Relaxed structures: Hf2SnSiO8

In Hf2SnSiO8, every Hf atom was replaced by Ge or Zr. Each began in the structure of Hf2SnSiO8, and the atoms and the lattice relaxed within its symmetry.

Hf2SnSiO8 (Pmmm), unstable to distortion according to a learned potential, relaxed in r2SCAN (VASP):
{"group": "Pmmm", "cell": {"a": 3.086, "b": 6.542, "c": 6.693}, "sites": [["Hf", "1d", 0.5, 0, 0.5], ["Hf", "1f", 0.5, 0.5, 0], ["O", "2m", 0, 0.2816, 0], ["O", "2n", 0, 0.1968, 0.5], ["O", "2s", 0.5, 0, 0.177], ["O", "2t", 0.5, 0.5, 0.3025], ["Si", "1a", 0, 0, 0], ["Sn", "1g", 0, 0.5, 0.5]]}

Hf2SnSiO8 (Pmmm), unstable to distortion according to a learned potential, relaxed in PBEsol (VASP):
{"group": "Pmmm", "cell": {"a": 3.083, "b": 6.553, "c": 6.697}, "sites": [["Hf", "1d", 0.5, 0, 0.5], ["Hf", "1f", 0.5, 0.5, 0], ["O", "2m", 0, 0.2827, 0], ["O", "2n", 0, 0.1963, 0.5], ["O", "2s", 0.5, 0, 0.1773], ["O", "2t", 0.5, 0.5, 0.3021], ["Si", "1a", 0, 0, 0], ["Sn", "1g", 0, 0.5, 0.5]]}

Ge2SnSiO8 (Pmmm), relaxed in r2SCAN (VASP):
{"group": "Pmmm", "cell": {"a": 2.914, "b": 6.322, "c": 6.326}, "sites": [["Ge", "1d", 0.5, 0, 0.5], ["Ge", "1f", 0.5, 0.5, 0], ["O", "2m", 0, 0.2972, 0], ["O", "2n", 0, 0.1833, 0.5], ["O", "2s", 0.5, 0, 0.1835], ["O", "2t", 0.5, 0.5, 0.2883], ["Si", "1a", 0, 0, 0], ["Sn", "1g", 0, 0.5, 0.5]]}

Ge2SnSiO8 (Pmmm), held on the lattice of Hf2SnSiO8, relaxed in r2SCAN (VASP):
{"group": "Pmmm", "cell": {"a": 3.086, "b": 6.542, "c": 6.693}, "sites": [["Ge", "1d", 0.5, 0, 0.5], ["Ge", "1f", 0.5, 0.5, 0], ["O", "2m", 0, 0.3023, 0], ["O", "2n", 0, 0.1805, 0.5], ["O", "2s", 0.5, 0, 0.1774], ["O", "2t", 0.5, 0.5, 0.294], ["Si", "1a", 0, 0, 0], ["Sn", "1g", 0, 0.5, 0.5]]}

Ge2SnSiO8 (Pmmm), held on the lattice of Hf2SnSiO8, relaxed in PBEsol (VASP):
{"group": "Pmmm", "cell": {"a": 3.083, "b": 6.553, "c": 6.697}, "sites": [["Ge", "1d", 0.5, 0, 0.5], ["Ge", "1f", 0.5, 0.5, 0], ["O", "2m", 0, 0.3022, 0], ["O", "2n", 0, 0.1804, 0.5], ["O", "2s", 0.5, 0, 0.1768], ["O", "2t", 0.5, 0.5, 0.2941], ["Si", "1a", 0, 0, 0], ["Sn", "1g", 0, 0.5, 0.5]]}
